Relaxed structures: Ta3Nb5P8

One point defect at a time was put into Ta3Nb5P8: P vacancy (site 4 of 8); Nb vacancy (site 2 of 5); P-on-Nb antisite (site 2 of 5). The perfect cell has 32 atoms. Its lattice was held, and the atoms relaxed.

Ta3Nb5P8 (Cm), relaxed in r2SCAN:
{"group": "Cm", "cell": {"a": 15.192, "b": 3.332, "c": 11.909, "beta": 122.54}, "sites": [["Nb", "2a", 0.0624, 0, 0.3128], ["Nb", "2a", 0.0625, 0.5, 0.8127], ["Nb", "2a", 0.1249, 0.5, 0.1248], ["Nb", "2a", 0.3124, 0, 0.563], ["Nb", "2a", 0.3751, 0.5, 0.3749], ["P", "2a", 0.0202, 0, 0.9377], ["P", "2a", 0.021, 0.5, 0.4387], ["P", "2a", 0.2082, 0.5, 0.3754], ["P", "2a", 0.2085, 0, 0.8755], ["P", "2a", 0.2705, 0.5, 0.6885], ["P", "2a", 0.2709, 0, 0.1869], ["P", "2a", 0.458, 0, 0.1251], ["P", "2a", 0.4582, 0.5, 0.6252], ["Ta", "2a", 0.1248, 0, 0.6256], ["Ta", "2a", 0.3126, 0.5, 0.062], ["Ta", "2a", 0.3749, 0, 0.8756]]}

Ta3Nb5P8 (Cm), relaxed in PBEsol:
{"group": "Cm", "cell": {"a": 15.049, "b": 3.314, "c": 11.765, "beta": 122.21}, "sites": [["Nb", "2a", 0.0625, 0, 0.3125], ["Nb", "2a", 0.0626, 0.5, 0.8124], ["Nb", "2a", 0.1251, 0.5, 0.1248], ["Nb", "2a", 0.3124, 0, 0.5626], ["Nb", "2a", 0.375, 0.5, 0.3747], ["P", "2a", 0.0206, 0, 0.9381], ["P", "2a", 0.0206, 0.5, 0.4384], ["P", "2a", 0.2081, 0.5, 0.3756], ["P", "2a", 0.2082, 0, 0.8756], ["P", "2a", 0.2706, 0.5, 0.6884], ["P", "2a", 0.2708, 0, 0.1876], ["P", "2a", 0.458, 0.5, 0.6254], ["P", "2a", 0.4583, 0, 0.1256], ["Ta", "2a", 0.1249, 0, 0.6252], ["Ta", "2a", 0.3127, 0.5, 0.062], ["Ta", "2a", 0.3751, 0, 0.8753]]}

A neutral P vacancy (site 4 of 8) in Ta3Nb5P8 (Cm), 32-atom cell, relaxed in r2SCAN:
31
Lattice="0 -6.6632 0 7.5962 -1.6658 -0.0003 1.1916 1.6658 10.0395" pbc="T T T"
P 6.921 -4.962 0.601
P 6.916 -1.697 0.598
Ta 1.102 -4.998 1.246
P 3.633 -4.999 1.241
P 3.615 -1.663 1.23
Ta 1.118 -1.662 1.261
Nb 5.442 -6.667 1.871
Nb 5.442 -3.327 1.869
P 1.479 -3.331 3.126
P 1.483 0 3.131
Ta 3.295 -1.663 3.744
Ta 3.301 -5.001 3.757
P 5.831 -5 3.754
P 5.826 -1.664 3.76
Nb 7.648 -6.667 4.401
Nb 7.646 -3.328 4.402
P 3.677 -3.333 5.629
P 3.676 -0.002 5.662
Nb 5.494 -4.998 6.271
P 8.043 -4.998 6.281
Nb 5.508 -1.664 6.276
P 8.056 -1.669 6.309
Nb 2.249 -4.98 6.897
Nb 2.248 -1.688 6.891
P 5.866 -3.334 8.184
P 5.829 0 8.172
Nb 7.691 -4.998 8.793
P 2.636 -3.327 8.778
Nb 7.663 -1.662 8.781
Ta 4.431 -4.988 9.423
Ta 4.434 -1.678 9.426

A neutral P vacancy (site 4 of 8) in Ta3Nb5P8 (Cm), 32-atom cell, relaxed in PBEsol:
31
Lattice="0 -6.6283 0 7.5245 -1.6571 0.0278 1.2175 1.6571 9.9592" pbc="T T T"
P 6.853 -4.939 0.619
P 6.849 -1.686 0.615
Ta 1.092 -4.973 1.244
P 3.607 -4.974 1.237
Ta 1.108 -1.653 1.246
P 3.594 -1.654 1.236
Nb 5.397 -6.631 1.876
Nb 5.394 -3.31 1.876
P 1.476 -3.313 3.102
P 1.48 -0.001 3.108
Ta 3.281 -4.973 3.741
P 5.795 -4.974 3.742
Ta 3.276 -1.656 3.733
P 5.79 -1.655 3.747
Nb 7.591 -6.631 4.395
Nb 7.589 -3.312 4.395
P 3.661 -3.316 5.606
P 3.67 -0.001 5.627
Nb 5.468 -4.969 6.24
Nb 5.477 -1.658 6.244
P 7.998 -4.971 6.256
P 8.001 -1.66 6.276
Nb 2.251 -4.965 6.857
Nb 2.251 -1.666 6.853
P 5.841 -3.315 8.137
P 5.82 -0.001 8.116
Nb 7.645 -4.97 8.747
P 2.642 -3.31 8.709
Nb 7.631 -1.656 8.734
Ta 4.414 -4.974 9.357
Ta 4.418 -1.656 9.36

A neutral Nb vacancy (site 2 of 5) in Ta3Nb5P8 (Cm), 32-atom cell, relaxed in r2SCAN:
31
Lattice="0 -6.6632 0 7.5962 -1.6658 -0.0003 1.1916 1.6658 10.0395" pbc="T T T"
P 6.885 -5.006 0.603
P 6.88 -1.657 0.604
Ta 1.084 -4.995 1.229
P 3.636 -4.967 1.237
Ta 1.097 -1.667 1.241
P 3.633 -1.696 1.239
Nb 5.45 -6.663 1.879
Nb 5.486 -3.33 1.896
P 1.481 -3.333 3.127
P 1.496 0.004 3.118
Ta 3.306 -4.99 3.757
P 5.835 -5.001 3.77
Ta 3.308 -1.672 3.756
P 5.838 -1.66 3.774
Nb 7.671 -6.676 4.403
Nb 7.659 -3.318 4.389
P 3.682 -3.332 5.643
P 3.695 0.001 5.634
Nb 5.5 -4.993 6.306
P 8.058 -4.996 6.301
Nb 5.5 -1.67 6.292
P 7.985 -1.664 6.286
Nb 2.25 -5.013 6.878
Nb 2.26 -1.655 6.892
P 5.877 -3.345 8.181
P 5.895 0.01 8.174
Nb 7.669 -4.997 8.806
P 2.598 -3.343 8.75
P 2.589 0.005 8.828
Ta 4.433 -5.016 9.404
Ta 4.408 -1.648 9.36

A neutral Nb vacancy (site 2 of 5) in Ta3Nb5P8 (Cm), 32-atom cell, relaxed in PBEsol:
31
Lattice="0 -6.6283 0 7.5245 -1.6571 0.0278 1.2175 1.6571 9.9592" pbc="T T T"
P 6.819 -4.96 0.598
P 6.815 -1.667 0.602
Ta 1.07 -4.97 1.223
P 3.606 -4.942 1.236
Ta 1.093 -1.658 1.248
P 3.609 -1.686 1.242
Nb 5.405 -6.628 1.876
Nb 5.433 -3.313 1.896
P 1.475 -3.318 3.109
P 1.49 0.007 3.104
Ta 3.287 -4.964 3.74
Ta 3.287 -1.663 3.74
P 5.802 -4.977 3.756
P 5.801 -1.649 3.755
Nb 7.608 -6.642 4.403
Nb 7.598 -3.299 4.39
P 3.67 -3.318 5.613
P 3.682 0.004 5.604
Nb 5.475 -4.966 6.274
P 8.007 -4.969 6.27
Nb 5.459 -1.662 6.251
P 7.925 -1.655 6.292
Nb 2.249 -4.987 6.836
Nb 2.259 -1.645 6.849
P 5.877 -3.309 8.131
P 5.892 -0.008 8.121
P 2.616 -3.327 8.683
Nb 7.633 -4.972 8.754
P 2.575 0.007 8.763
Ta 4.431 -4.991 9.34
Ta 4.404 -1.639 9.304

A neutral P-on-Nb antisite (site 2 of 5) in Ta3Nb5P8 (Cm), 32-atom cell, relaxed in r2SCAN:
32
Lattice="0 -6.6632 0 7.5962 -1.6658 -0.0003 1.1916 1.6658 10.0395" pbc="T T T"
P 6.932 -1.652 0.574
P 6.925 -5.007 0.673
Ta 1.122 -4.997 1.233
P 3.65 -1.655 1.249
P 3.636 -5.01 1.253
Ta 1.154 -1.654 1.253
Nb 5.48 -6.671 1.871
Nb 5.465 -3.329 1.85
P 1.507 -3.326 3.122
P 1.517 0.01 3.119
Ta 3.326 -4.989 3.746
P 5.853 -4.993 3.745
P 5.865 -1.661 3.731
Ta 3.325 -1.661 3.75
Nb 7.679 -6.668 4.375
Nb 7.677 -3.309 4.377
P 3.703 -3.328 5.618
P 3.711 0.011 5.614
Nb 5.501 -1.656 6.216
Nb 5.52 -4.992 6.256
P 8.08 -4.988 6.281
P 8.007 -1.649 6.263
Nb 2.286 -4.99 6.87
Nb 2.286 -1.652 6.872
P 5.794 -3.347 8.126
P 5.914 0.013 8.131
P 2.62 -3.331 8.743
Nb 7.694 -4.962 8.781
P 2.612 0.006 8.814
P 7.102 -1.841 9.235
Ta 4.438 -5.023 9.393
Ta 4.448 -1.648 9.408

A neutral P-on-Nb antisite (site 2 of 5) in Ta3Nb5P8 (Cm), 32-atom cell, relaxed in PBEsol:
32
Lattice="0 -6.6283 0 7.5245 -1.6571 0.0278 1.2175 1.6571 9.9592" pbc="T T T"
P 6.873 -1.653 0.593
P 6.872 -4.977 0.67
Ta 1.114 -4.973 1.233
P 3.616 -4.982 1.246
P 3.626 -1.646 1.25
Ta 1.145 -1.649 1.259
Nb 5.437 -6.634 1.871
Nb 5.423 -3.311 1.854
P 1.503 -3.313 3.109
P 1.516 0.009 3.107
Ta 3.31 -4.965 3.727
P 5.823 -4.969 3.73
Ta 3.307 -1.654 3.734
P 5.828 -1.653 3.717
Nb 7.618 -6.637 4.378
Nb 7.617 -3.294 4.379
P 3.687 -3.315 5.586
P 3.696 0.01 5.583
Nb 5.489 -4.967 6.222
Nb 5.463 -1.652 6.184
P 8.027 -4.965 6.251
P 7.949 -1.645 6.276
Nb 2.285 -4.966 6.827
Nb 2.284 -1.648 6.828
P 5.79 -3.326 8.068
P 5.882 0.006 8.07
Nb 7.654 -4.942 8.73
P 2.633 -3.316 8.677
P 2.585 0.006 8.749
P 7.089 -1.769 9.168
Ta 4.428 -4.995 9.328
Ta 4.435 -1.637 9.341
